Relaxed structures: AlB3N3P

Hydrostatic pressure was applied to AlB3N3P. The atoms and the lattice relaxed at each pressure.

AlB3N3P (Imm2), at 1.5 GPa, relaxed in rev-vdW-DF2 (VASP):
{"group": "Imm2", "cell": {"a": 5.698, "b": 6.231, "c": 4.955}, "sites": [["Al", "2b", 0, 0.5, 0.2663], ["B", "2a", 0, 0, 0.685], ["B", "4c", 0.2261, 0.5, 0.7748], ["N", "2b", 0, 0.5, 0.6401], ["N", "4c", 0.2308, 0, 0.5623], ["P", "2a", 0, 0, 0.0676]]}

AlB3N3P (Imm2), at 3 GPa, relaxed in rev-vdW-DF2 (VASP):
{"group": "Imm2", "cell": {"a": 5.694, "b": 6.085, "c": 4.944}, "sites": [["Al", "2b", 0, 0.5, 0.2659], ["B", "2a", 0, 0, 0.685], ["B", "4c", 0.226, 0.5, 0.7748], ["N", "2b", 0, 0.5, 0.6401], ["N", "4c", 0.2306, 0, 0.5623], ["P", "2a", 0, 0, 0.068]]}

AlB3N3P (Imm2), at 4.5 GPa, relaxed in rev-vdW-DF2 (VASP):
{"group": "Imm2", "cell": {"a": 5.69, "b": 5.967, "c": 4.934}, "sites": [["Al", "2b", 0, 0.5, 0.2655], ["B", "2a", 0, 0, 0.685], ["B", "4c", 0.226, 0.5, 0.7748], ["N", "2b", 0, 0.5, 0.6401], ["N", "4c", 0.2303, 0, 0.5623], ["P", "2a", 0, 0, 0.0682]]}

AlB3N3P (Imm2), at 6 GPa, relaxed in rev-vdW-DF2 (VASP):
{"group": "Imm2", "cell": {"a": 5.686, "b": 5.868, "c": 4.924}, "sites": [["Al", "2b", 0, 0.5, 0.2651], ["B", "2a", 0, 0, 0.6851], ["B", "4c", 0.226, 0.5, 0.7748], ["N", "2b", 0, 0.5, 0.6402], ["N", "4c", 0.2301, 0, 0.5623], ["P", "2a", 0, 0, 0.0685]]}
